Relaxed structures: TiAg2Al9

In TiAg2Al9, one Ag atom in 8 was replaced by Mg, Zn or Au. All runs used one cell of 48 atoms, in which the atoms and the lattice relaxed.

TiAg2Al9 (P4/mmm), relaxed in PBEsol (our DFT code):
{"group": "P4/mmm", "cell": {"a": 3.96, "c": 12.348}, "sites": [["Ag", "2g", 0, 0, 0.1708], ["Al", "1d", 0.5, 0.5, 0.5], ["Al", "2f", 0, 0.5, 0], ["Al", "2h", 0.5, 0.5, 0.1666], ["Al", "4i", 0, 0.5, 0.3364], ["Ti", "1b", 0, 0, 0.5]]}

TiAg2Al9 (P4/mmm), relaxed in SOGGA11 (VASP):
{"group": "P4/mmm", "cell": {"a": 4.039, "c": 12.583}, "sites": [["Ag", "2g", 0, 0, 0.1732], ["Al", "1d", 0.5, 0.5, 0.5], ["Al", "2f", 0, 0.5, 0], ["Al", "2h", 0.5, 0.5, 0.1666], ["Al", "4i", 0, 0.5, 0.3368], ["Ti", "1b", 0, 0, 0.5]]}

TiAg2Al9 (P4/mmm), relaxed in HSE06 (our DFT code):
{"group": "P4/mmm", "cell": {"a": 3.984, "c": 12.424}, "sites": [["Ag", "2g", 0, 0, 0.1716], ["Al", "1d", 0.5, 0.5, 0.5], ["Al", "2f", 0, 0.5, 0], ["Al", "2h", 0.5, 0.5, 0.1669], ["Al", "4i", 0, 0.5, 0.3375], ["Ti", "1b", 0, 0, 0.5]]}

Mg substituting for Ag in TiAg2Al9 (P4/mmm), 1 in 8, relaxed in r2SCAN (our DFT code):
{"group": "I4mm", "cell": {"a": 7.95, "c": 24.675}, "sites": [["Ag", "2a", 0, 0, 0.0864], ["Ag", "2a", 0, 0, 0.5909], ["Ag", "2a", 0, 0, 0.9118], ["Ag", "4b", 0, 0.5, 0.0818], ["Ag", "4b", 0, 0.5, 0.4171], ["Al", "8c", 0.2473, 0.2473, 0.9161], ["Al", "8c", 0.2499, 0.2499, 0.0837], ["Al", "8c", 0.2499, 0.2499, 0.7498], ["Al", "8d", 0, 0.2468, 0.9999], ["Al", "8d", 0, 0.2481, 0.8307], ["Al", "8d", 0, 0.2483, 0.5013], ["Al", "8d", 0, 0.251, 0.1679], ["Al", "8d", 0, 0.2514, 0.3321], ["Al", "8d", 0, 0.2531, 0.6682], ["Mg", "2a", 0, 0, 0.416], ["Ti", "2a", 0, 0, 0.2501], ["Ti", "2a", 0, 0, 0.7477], ["Ti", "4b", 0, 0.5, 0.2502]]}

Mg substituting for Ag in TiAg2Al9 (P4/mmm), 1 in 8, relaxed in PBEsol (our DFT code):
{"group": "I4mm", "cell": {"a": 7.935, "c": 24.698}, "sites": [["Ag", "2a", 0, 0, 0.086], ["Ag", "2a", 0, 0, 0.5927], ["Ag", "2a", 0, 0, 0.9096], ["Ag", "4b", 0, 0.5, 0.082], ["Ag", "4b", 0, 0.5, 0.4173], ["Al", "8c", 0.2465, 0.2465, 0.9161], ["Al", "8c", 0.2499, 0.2499, 0.2497], ["Al", "8c", 0.25, 0.25, 0.0838], ["Al", "8d", 0, 0.2464, 0.9997], ["Al", "8d", 0, 0.2484, 0.5018], ["Al", "8d", 0, 0.2489, 0.8304], ["Al", "8d", 0, 0.2505, 0.1679], ["Al", "8d", 0, 0.2516, 0.332], ["Al", "8d", 0, 0.2538, 0.6684], ["Mg", "2a", 0, 0, 0.4163], ["Ti", "2a", 0, 0, 0.2501], ["Ti", "2a", 0, 0, 0.7476], ["Ti", "4b", 0, 0.5, 0.2501]]}

Mg substituting for Ag in TiAg2Al9 (P4/mmm), 1 in 8, relaxed in SOGGA11 (VASP):
{"group": "I4mm", "cell": {"a": 8.097, "c": 25.367}, "sites": [["Ag", "2a", 0, 0, 0.0873], ["Ag", "2a", 0, 0, 0.6076], ["Ag", "2a", 0, 0, 0.8943], ["Ag", "4b", 0, 0.5, 0.0738], ["Ag", "4b", 0, 0.5, 0.4283], ["Al", "8c", 0.2429, 0.2429, 0.9143], ["Al", "8c", 0.2481, 0.2481, 0.585], ["Al", "8c", 0.2489, 0.2489, 0.2494], ["Al", "8d", 0, 0.2394, 0.9986], ["Al", "8d", 0, 0.241, 0.5041], ["Al", "8d", 0, 0.2489, 0.168], ["Al", "8d", 0, 0.2513, 0.3317], ["Al", "8d", 0, 0.2553, 0.8282], ["Al", "8d", 0, 0.2629, 0.6691], ["Mg", "2a", 0, 0, 0.4166], ["Ti", "2a", 0, 0, 0.25], ["Ti", "2a", 0, 0, 0.7467], ["Ti", "4b", 0, 0.5, 0.2498]]}

Mg substituting for Ag in TiAg2Al9 (P4/mmm), 1 in 8, relaxed in HSE06 (our DFT code):
{"group": "I4mm", "cell": {"a": 7.981, "c": 24.832}, "sites": [["Ag", "2a", 0, 0, 0.0864], ["Ag", "2a", 0, 0, 0.5981], ["Ag", "2a", 0, 0, 0.9058], ["Ag", "4b", 0, 0.5, 0.0794], ["Ag", "4b", 0, 0.5, 0.4191], ["Al", "8c", 0.2467, 0.2467, 0.9156], ["Al", "8c", 0.2493, 0.2493, 0.5841], ["Al", "8c", 0.2495, 0.2495, 0.2498], ["Al", "8d", 0, 0.2444, 0.999], ["Al", "8d", 0, 0.2454, 0.5023], ["Al", "8d", 0, 0.25, 0.8296], ["Al", "8d", 0, 0.2505, 0.1683], ["Al", "8d", 0, 0.2507, 0.3318], ["Al", "8d", 0, 0.2568, 0.6692], ["Mg", "2a", 0, 0, 0.4163], ["Ti", "2a", 0, 0, 0.2499], ["Ti", "2a", 0, 0, 0.7473], ["Ti", "4b", 0, 0.5, 0.2502]]}

Zn substituting for Ag in TiAg2Al9 (P4/mmm), 1 in 8, relaxed in r2SCAN (our DFT code):
{"group": "I4mm", "cell": {"a": 7.928, "c": 24.64}, "sites": [["Ag", "2a", 0, 0, 0.0901], ["Ag", "2a", 0, 0, 0.5841], ["Ag", "2a", 0, 0, 0.916], ["Ag", "4b", 0, 0.5, 0.0821], ["Ag", "4b", 0, 0.5, 0.4151], ["Al", "8c", 0.2475, 0.2475, 0.4163], ["Al", "8c", 0.2496, 0.2496, 0.7502], ["Al", "8c", 0.2498, 0.2498, 0.0834], ["Al", "8d", 0, 0.2478, 0.0005], ["Al", "8d", 0, 0.2478, 0.3325], ["Al", "8d", 0, 0.2483, 0.8318], ["Al", "8d", 0, 0.2484, 0.4992], ["Al", "8d", 0, 0.2503, 0.6679], ["Al", "8d", 0, 0.2533, 0.1682], ["Ti", "2a", 0, 0, 0.2496], ["Ti", "2a", 0, 0, 0.7491], ["Ti", "4b", 0, 0.5, 0.2504], ["Zn", "2a", 0, 0, 0.416]]}

Zn substituting for Ag in TiAg2Al9 (P4/mmm), 1 in 8, relaxed in PBEsol (our DFT code):
{"group": "I4mm", "cell": {"a": 7.913, "c": 24.652}, "sites": [["Ag", "2a", 0, 0, 0.0906], ["Ag", "2a", 0, 0, 0.5842], ["Ag", "2a", 0, 0, 0.9159], ["Ag", "4b", 0, 0.5, 0.0825], ["Ag", "4b", 0, 0.5, 0.4146], ["Al", "8c", 0.248, 0.248, 0.4163], ["Al", "8c", 0.2496, 0.2496, 0.7501], ["Al", "8c", 0.2498, 0.2498, 0.0835], ["Al", "8d", 0, 0.2478, 0.0006], ["Al", "8d", 0, 0.2481, 0.3323], ["Al", "8d", 0, 0.2483, 0.8317], ["Al", "8d", 0, 0.249, 0.4993], ["Al", "8d", 0, 0.2501, 0.6679], ["Al", "8d", 0, 0.2534, 0.1683], ["Ti", "2a", 0, 0, 0.2496], ["Ti", "2a", 0, 0, 0.7491], ["Ti", "4b", 0, 0.5, 0.2503], ["Zn", "2a", 0, 0, 0.4158]]}

Zn substituting for Ag in TiAg2Al9 (P4/mmm), 1 in 8, relaxed in HSE06 (our DFT code):
{"group": "I4mm", "cell": {"a": 7.963, "c": 24.777}, "sites": [["Ag", "2a", 0, 0, 0.093], ["Ag", "2a", 0, 0, 0.5851], ["Ag", "2a", 0, 0, 0.9157], ["Ag", "4b", 0, 0.5, 0.0818], ["Ag", "4b", 0, 0.5, 0.4144], ["Al", "8c", 0.2479, 0.2479, 0.4159], ["Al", "8c", 0.2495, 0.2495, 0.7501], ["Al", "8c", 0.2497, 0.2497, 0.0836], ["Al", "8d", 0, 0.247, 0.0008], ["Al", "8d", 0, 0.2478, 0.3318], ["Al", "8d", 0, 0.2479, 0.8312], ["Al", "8d", 0, 0.2484, 0.4991], ["Al", "8d", 0, 0.2506, 0.6685], ["Al", "8d", 0, 0.2547, 0.1689], ["Ti", "2a", 0, 0, 0.2493], ["Ti", "2a", 0, 0, 0.7489], ["Ti", "4b", 0, 0.5, 0.2504], ["Zn", "2a", 0, 0, 0.4154]]}

Au substituting for Ag in TiAg2Al9 (P4/mmm), 1 in 8, relaxed in r2SCAN (our DFT code):
{"group": "I4mm", "cell": {"a": 7.929, "c": 24.786}, "sites": [["Ag", "2a", 0, 0, 0.073], ["Ag", "2a", 0, 0, 0.5905], ["Ag", "2a", 0, 0, 0.9076], ["Ag", "4b", 0, 0.5, 0.089], ["Ag", "4b", 0, 0.5, 0.4121], ["Al", "8c", 0.2432, 0.2432, 0.4159], ["Al", "8c", 0.2473, 0.2473, 0.0834], ["Al", "8c", 0.2495, 0.2495, 0.2497], ["Al", "8d", 0, 0.2466, 0.3315], ["Al", "8d", 0, 0.2475, 0.1675], ["Al", "8d", 0, 0.2509, 0.669], ["Al", "8d", 0, 0.2509, 0.9948], ["Al", "8d", 0, 0.2538, 0.8312], ["Al", "8d", 0, 0.2583, 0.5048], ["Au", "2a", 0, 0, 0.4368], ["Ti", "2a", 0, 0, 0.2494], ["Ti", "2a", 0, 0, 0.7507], ["Ti", "4b", 0, 0.5, 0.2496]]}

Au substituting for Ag in TiAg2Al9 (P4/mmm), 1 in 8, relaxed in PBEsol (our DFT code):
{"group": "I4mm", "cell": {"a": 7.913, "c": 24.819}, "sites": [["Ag", "2a", 0, 0, 0.0706], ["Ag", "2a", 0, 0, 0.5925], ["Ag", "2a", 0, 0, 0.9058], ["Ag", "4b", 0, 0.5, 0.0901], ["Ag", "4b", 0, 0.5, 0.4114], ["Al", "8c", 0.2418, 0.2418, 0.4158], ["Al", "8c", 0.2459, 0.2459, 0.0835], ["Al", "8c", 0.2495, 0.2495, 0.2497], ["Al", "8d", 0, 0.2465, 0.3313], ["Al", "8d", 0, 0.247, 0.1676], ["Al", "8d", 0, 0.2512, 0.9936], ["Al", "8d", 0, 0.2513, 0.6692], ["Al", "8d", 0, 0.2543, 0.831], ["Al", "8d", 0, 0.2584, 0.506], ["Au", "2a", 0, 0, 0.438], ["Ti", "2a", 0, 0, 0.2494], ["Ti", "2a", 0, 0, 0.7507], ["Ti", "4b", 0, 0.5, 0.2496]]}

Au substituting for Ag in TiAg2Al9 (P4/mmm), 1 in 8, relaxed in HSE06 (our DFT code):
{"group": "I4mm", "cell": {"a": 7.964, "c": 24.995}, "sites": [["Ag", "2a", 0, 0, 0.0654], ["Ag", "2a", 0, 0, 0.5907], ["Ag", "2a", 0, 0, 0.9042], ["Ag", "4b", 0, 0.5, 0.0949], ["Ag", "4b", 0, 0.5, 0.4074], ["Al", "8c", 0.2349, 0.2349, 0.4161], ["Al", "8c", 0.2427, 0.2427, 0.0837], ["Al", "8c", 0.2496, 0.2496, 0.2496], ["Al", "8d", 0, 0.2455, 0.1682], ["Al", "8d", 0, 0.2459, 0.3304], ["Al", "8d", 0, 0.2485, 0.6703], ["Al", "8d", 0, 0.2522, 0.9909], ["Al", "8d", 0, 0.2545, 0.83], ["Al", "8d", 0, 0.2657, 0.508], ["Au", "2a", 0, 0, 0.446], ["Ti", "2a", 0, 0, 0.2492], ["Ti", "2a", 0, 0, 0.7515], ["Ti", "4b", 0, 0.5, 0.2496]]}
